Relaxed structures: ZrB2

In ZrB2, one Zr atom in 8 was replaced by Al, Ce or Gd. All runs used one cell of 24 atoms, in which the atoms and the lattice relaxed.

ZrB2 (P6/mmm), relaxed in PBEsol (our DFT code):
{"group": "P6/mmm", "cell": {"a": 3.154, "c": 3.508}, "sites": [["B", "2d", "1/3", "2/3", 0.5], ["Zr", "1a", 0, 0, 0]]}

Al substituting for Zr in ZrB2 (P6/mmm), 1 in 8, relaxed in PBEsol (our DFT code):
{"group": "P6/mmm", "cell": {"a": 6.255, "c": 7.014}, "sites": [["Al", "1a", 0, 0, 0], ["B", "4h", "1/3", "2/3", 0.2491], ["B", "12o", 0.1655, 0.3309, 0.2475], ["Zr", "1b", 0, 0, 0.5], ["Zr", "3f", 0, 0.5, 0], ["Zr", "3g", 0, 0.5, 0.5]]}

Al substituting for Zr in ZrB2 (P6/mmm), 1 in 8, relaxed in r2SCAN (VASP):
{"group": "P6/mmm", "cell": {"a": 6.278, "c": 7.102}, "sites": [["Al", "1a", 0, 0, 0], ["B", "4h", "1/3", "2/3", 0.249], ["B", "12o", 0.1653, 0.3306, 0.2471], ["Zr", "1b", 0, 0, 0.5], ["Zr", "3f", 0, 0.5, 0], ["Zr", "3g", 0, 0.5, 0.5]]}

Al substituting for Zr in ZrB2 (P6/mmm), 1 in 8, relaxed in HSE06 (our DFT code):
{"group": "P6/mmm", "cell": {"a": 6.262, "c": 7.048}, "sites": [["Al", "1a", 0, 0, 0], ["B", "4h", "1/3", "2/3", 0.2491], ["B", "12o", 0.1654, 0.3308, 0.2474], ["Zr", "1b", 0, 0, 0.5], ["Zr", "3f", 0, 0.5, 0], ["Zr", "3g", 0, 0.5, 0.5]]}

Ce substituting for Zr in ZrB2 (P6/mmm), 1 in 8, relaxed in PBEsol (our DFT code):
{"group": "P6/mmm", "cell": {"a": 6.345, "c": 7.161}, "sites": [["B", "4h", "1/3", "2/3", 0.2541], ["B", "12o", 0.1683, 0.3367, 0.2564], ["Ce", "1a", 0, 0, 0], ["Zr", "1b", 0, 0, 0.5], ["Zr", "3f", 0, 0.5, 0], ["Zr", "3g", 0, 0.5, 0.5]]}

Ce substituting for Zr in ZrB2 (P6/mmm), 1 in 8, relaxed in r2SCAN (VASP):
{"group": "P6/mmm", "cell": {"a": 6.373, "c": 7.253}, "sites": [["B", "4h", "1/3", "2/3", 0.2545], ["B", "12o", 0.1684, 0.3368, 0.2565], ["Ce", "1a", 0, 0, 0], ["Zr", "1b", 0, 0, 0.5], ["Zr", "3f", 0, 0.5, 0], ["Zr", "3g", 0, 0.5, 0.5]]}

Ce substituting for Zr in ZrB2 (P6/mmm), 1 in 8, relaxed in HSE06 (our DFT code):
{"group": "P6/mmm", "cell": {"a": 6.357, "c": 7.177}, "sites": [["B", "4h", "1/3", "2/3", 0.254], ["B", "12o", 0.1684, 0.3367, 0.2558], ["Ce", "1a", 0, 0, 0], ["Zr", "1b", 0, 0, 0.5], ["Zr", "3f", 0, 0.5, 0], ["Zr", "3g", 0, 0.5, 0.5]]}

Gd substituting for Zr in ZrB2 (P6/mmm), 1 in 8, spin-polarized, relaxed in PBEsol (our DFT code):
{"group": "P6/mmm", "cell": {"a": 6.341, "c": 7.097}, "sites": [["B", "4h", "1/3", "2/3", 0.2528], ["B", "12o", 0.1679, 0.3359, 0.2542], ["Gd", "1a", 0, 0, 0], ["Zr", "1b", 0, 0, 0.5], ["Zr", "3f", 0, 0.5, 0], ["Zr", "3g", 0, 0.5, 0.5]]}

Gd substituting for Zr in ZrB2 (P6/mmm), 1 in 8, spin-polarized, relaxed in r2SCAN (VASP):
{"group": "P6/mmm", "cell": {"a": 6.368, "c": 7.196}, "sites": [["B", "4h", "1/3", "2/3", 0.2532], ["B", "12o", 0.1681, 0.3362, 0.2544], ["Gd", "1a", 0, 0, 0], ["Zr", "1b", 0, 0, 0.5], ["Zr", "3f", 0, 0.5, 0], ["Zr", "3g", 0, 0.5, 0.5]]}

Gd substituting for Zr in ZrB2 (P6/mmm), 1 in 8, spin-polarized, relaxed in HSE06 (our DFT code):
{"group": "P6/mmm", "cell": {"a": 6.356, "c": 7.137}, "sites": [["B", "4h", "1/3", "2/3", 0.2532], ["B", "12o", 0.1682, 0.3363, 0.2545], ["Gd", "1a", 0, 0, 0], ["Zr", "1b", 0, 0, 0.5], ["Zr", "3f", 0, 0.5, 0], ["Zr", "3g", 0, 0.5, 0.5]]}
